Relaxed structures: RuNiAl2

In RuNiAl2, every Al atom was replaced by Ge, Ag or Pt. Each began in the structure of RuNiAl2, and the atoms and the lattice relaxed within its symmetry.

RuNiPt2 (Fm-3m), spin-polarized, unstable to distortion according to a learned potential, relaxed in r2SCAN (VASP) (doubtful):
{"group": "Fm-3m", "cell": {"a": 6.109}, "sites": [["Ni", "4a", 0, 0, 0], ["Pt", "8c", 0.25, 0.25, 0.25], ["Ru", "4b", 0, 0, 0.5]]}

RuNiPt2 (Fm-3m), held on the lattice of RuNiAl2, spin-polarized, relaxed in PBEsol (VASP):
{"group": "Fm-3m", "cell": {"a": 5.841}, "sites": [["Ni", "4a", 0, 0, 0], ["Pt", "8c", 0.25, 0.25, 0.25], ["Ru", "4b", 0, 0, 0.5]]}
